Relaxed structures from a DFT study of interstitial Co in MoSi2 (P6222)

They can include metastable forms and reference structures, such as a clean host or a free molecule. Learned potentials proposed many of the starting structures, and made any amorphous part.

A periodic cell (CoMo24Si48, charge +1), relaxed in DD-RSH-CAM:
73
Lattice="0 -7.9397 -6.5772 0 -7.9397 6.5772 -9.1679 0 -6.5772" pbc="T T T"
Si -8.046 -8.601 -10.957
Mo -8.032 -9.923 -8.777
Si -8.047 -7.291 -8.762
Si -8 -4.615 -8.769
Si -5.695 -8.617 -8.703
Mo -5.731 -5.956 -8.708
Si -7.191 -13.116 -6.801
Si -6.856 -10.581 -6.56
Si -9.155 -9.251 -6.569
Si -4.58 -9.269 -6.574
Mo -6.871 -7.95 -6.558
Mo -2.299 -7.939 -6.557
Si -9.152 -6.646 -6.571
Si -4.572 -6.647 -6.563
Si -6.887 -5.264 -6.562
Mo -9.16 -3.971 -6.556
Mo -4.588 -3.96 -6.558
Si -6.879 -2.642 -6.573
Co -5.73 -13.896 -5.718
Mo -8.062 -13.916 -4.361
Si -8.021 -11.271 -4.388
Si -3.414 -11.248 -4.382
Mo -5.738 -9.915 -4.351
Mo -1.147 -9.925 -4.388
Si -8.041 -8.605 -4.37
Si -3.456 -8.618 -4.413
Si -5.732 -7.288 -4.366
Si -1.125 -7.287 -4.375
Mo -8.014 -5.965 -4.374
Mo -3.448 -5.945 -4.376
Si -5.729 -4.621 -4.363
Si -1.16 -4.628 -4.368
Si -8.005 -3.294 -4.414
Si -3.419 -3.306 -4.371
Mo -5.723 -1.995 -4.351
Si -5.769 -15.333 -4.23
Si -5.695 -12.456 -4.23
Si -3.384 -7.331 -2.308
Si -8.083 -4.58 -2.306
Si -3.464 -15.236 -2.195
Mo -1.145 -13.892 -2.179
Si -3.418 -12.563 -2.186
Si -1.201 -11.246 -2.192
Mo -8.051 -9.945 -2.211
Mo -3.431 -9.93 -2.199
Si -5.691 -8.591 -2.162
Si -1.096 -8.607 -2.192
Si -8.072 -7.312 -2.177
Mo -5.73 -5.957 -2.164
Mo -1.151 -5.959 -2.18
Si -3.392 -4.602 -2.178
Si -5.775 -3.32 -2.163
Si -1.159 -3.31 -2.2
Mo -3.413 -1.968 -2.211
Si -5.769 -11.235 -2.126
Si -4.266 -6.734 -0.221
Si -0.038 -14.619 0.01
Si -2.307 -13.204 0.005
Mo -0.044 -11.875 -0.002
Si -2.304 -10.599 0.009
Si -4.603 -9.269 0.016
Mo -6.93 -8.024 -0.029
Mo -2.245 -7.974 -0.004
Si -2.252 -5.231 0.01
Mo -4.529 -3.887 -0.028
Si -2.283 -2.654 -0.008
Si -0.007 -1.318 -0.007
Mo -1.147 -9.924 2.178
Si -3.44 -8.58 2.19
Si -1.132 -7.282 2.209
Mo -3.399 -5.937 2.214
Si -1.168 -4.625 2.205
Si -1.138 -8.603 4.379

A periodic cell (CoMo24Si48, net moment 1 μB), relaxed in DD-RSH-CAM:
73
Lattice="0 -7.9397 -6.5772 0 -7.9397 6.5772 -9.1679 0 -6.5772" pbc="T T T"
Si -8.054 -8.597 -10.958
Mo -8.027 -9.928 -8.781
Si -8.043 -7.286 -8.766
Si -8.006 -4.613 -8.773
Si -5.704 -8.646 -8.688
Mo -5.732 -5.956 -8.728
Si -7.184 -13.093 -6.795
Mo -4.532 -11.818 -6.603
Si -6.858 -10.578 -6.56
Si -9.151 -9.256 -6.569
Si -4.572 -9.268 -6.569
Mo -6.871 -7.948 -6.56
Mo -2.296 -7.941 -6.566
Si -9.149 -6.648 -6.574
Si -4.573 -6.649 -6.571
Si -6.885 -5.262 -6.571
Mo -9.162 -3.97 -6.565
Mo -4.587 -3.963 -6.56
Si -6.886 -2.643 -6.57
Co -5.729 -13.895 -5.661
Mo -8.064 -13.898 -4.361
Si -8.025 -11.258 -4.39
Si -3.406 -11.252 -4.381
Mo -5.737 -9.893 -4.357
Mo -1.147 -9.924 -4.387
Si -8.045 -8.594 -4.371
Si -3.455 -8.612 -4.414
Si -5.722 -7.276 -4.37
Si -1.129 -7.283 -4.38
Mo -8.018 -5.962 -4.387
Mo -3.445 -5.947 -4.387
Si -5.739 -4.634 -4.367
Si -1.158 -4.626 -4.37
Si -8.006 -3.299 -4.416
Si -3.416 -3.317 -4.372
Mo -5.726 -2.015 -4.358
Si -5.754 -15.402 -4.199
Si -5.709 -12.387 -4.199
Si -3.376 -7.332 -2.306
Si -8.091 -4.58 -2.306
Si -3.46 -15.239 -2.197
Mo -1.146 -13.893 -2.181
Si -3.422 -12.567 -2.188
Si -1.2 -11.248 -2.192
Mo -8.049 -9.944 -2.213
Mo -3.437 -9.925 -2.203
Si -5.7 -8.584 -2.168
Si -1.097 -8.604 -2.191
Si -8.063 -7.296 -2.182
Mo -5.732 -5.956 -2.16
Mo -1.15 -5.959 -2.18
Si -3.403 -4.617 -2.18
Si -5.766 -3.327 -2.169
Si -1.159 -3.312 -2.196
Mo -3.416 -1.97 -2.213
Si -5.761 -11.207 -2.112
Si -4.274 -6.76 -0.216
Si -0.023 -14.62 0.008
Si -2.309 -13.203 0.002
Mo -0.053 -11.872 -0.002
Si -2.307 -10.595 0.008
Si -4.6 -9.273 0.017
Mo -6.925 -8.031 -0.028
Mo -2.234 -7.978 -0.002
Si -2.267 -5.231 0.007
Si -2.286 -2.651 -0.011
Si -0.004 -1.32 -0.011
Mo -1.148 -9.924 2.181
Si -3.437 -8.592 2.189
Si -1.135 -7.284 2.206
Mo -3.398 -5.952 2.215
Si -1.165 -4.627 2.199
Si -1.137 -8.6 4.383
